Relaxed structures: MgAl2ZrO6

In MgAl2ZrO6, every Zr atom was replaced by Sn or Hf. Each began in the structure of MgAl2ZrO6, and the atoms and the lattice relaxed within its symmetry.

MgAl2HfO6 (R32), unstable to distortion according to a learned potential, relaxed in PBE (VASP):
{"group": "R32", "cell": {"a": 5.14, "c": 12.604}, "sites": [["Al", "6c", 0, 0, 0.2477], ["Hf", "3a", 0, 0, 0], ["Mg", "3b", 0, 0, 0.5], ["O", "9d", 0, 0.389, 0], ["O", "9e", 0, 0.6089, 0.5]]}
